Crystal record: La2NiZnO6 (C2/m)

The starting structure is a calculated one from the Alexandria database (agm002230202).

Method
Our DFT code relaxed the cell in PBEsol, with our DFT code's soft PAW datasets, plane waves to 420 eV, Gaussian smearing of 0.1 eV. That geometry also served for the hybrid HSE06 (our DFT code) and PBEsol+SOC (VASP). A copy was also relaxed with the machine-learned potential PET-OMat-S.

Computing times, on virtual CPUs of a shared AMD EPYC server
Method | k-points | One run
PBEsol (our DFT code) | 8×8×7 | 74 s on 1 CPU
PBEsol+SOC (VASP) | 8×8×7 | not given
r2SCAN (VASP) | 8×8×7 | not given
Hartree-Fock (our DFT code) | 4×4×4 | 2.8 min on 1 CPU
HSE06 (our DFT code) | 8×8×7 | 4.7 min on 8 CPUs
RPA@r2SCAN (VASP) | n/a | not given
PET-OMat-S | n/a | under 1 s on 1 CPU
One run is the wall time to compute the 10-atom cell from scratch, at fixed geometry with those k-points, plus any analysis of its bands, orbitals and charges, which differs between methods. The RPA's time for a cell covers about twenty starts of its program, on the primitive cell and several k-meshes, which count as one run.

The properties listed below are for a state with no moment on Ni.

Properties
Band gap (eV): PBEsol gives 0.87, HSE06 gives 2.10, PBEsol+SOC gives 0.86
Formation energy (eV/atom): PBEsol gives −2.343
Volume per atom (Å³): PBEsol gives 11.33, PET-OMat-S gives 11.89
Harmonic-mean electron mass (m_e): HSE06 gives 0.832, PBEsol+SOC gives 1.186

In PBEsol the gap is direct; the valence edge is mainly O p and Ni d; the conduction edge is mainly Ni d and O p. Hartree-Fock typically makes a semiconductor's gap 5.9 eV too wide. Hartree-Fock in our DFT code disagrees on the band gap, giving 10.66 eV.

Stability
At 0 K, PBEsol finds it unstable against strain. The RPA's numerical error is about 5 meV per atom in a crystal with a clear gap and 15 in one without, or at times three times that, so it doesn't resolve smaller differences. Its formation energies count from magnetic elements whose own energies can be 0.1 to 0.2 eV per atom off. In RPA@r2SCAN (VASP), at the PBEsol geometry and so with some strain energy, this crystal's formation energy from the elements is −2.467 eV/atom.

Structure
data_La2NiZnO6
_symmetry_space_group_name_H-M 'C2/m'
_symmetry_Int_Tables_number 12
_cell_length_a 9.362
_cell_length_b 5.389
_cell_length_c 5.511
_cell_angle_alpha 90
_cell_angle_beta 125.44
_cell_angle_gamma 90
loop_
_atom_site_label
_atom_site_fract_x
_atom_site_fract_y
_atom_site_fract_z
O1 0.2597 0 0.1904
O2 0.0384 0.2574 0.3
Ni1 0 0.5 0.5
Zn1 0 0 0
La1 0.2488 0 0.7444

La has 5 O at 2.40 to 2.51 Å; Zn has 6 O at 2.01 to 2.02 Å; Ni has 6 O at 1.87 to 1.88 Å.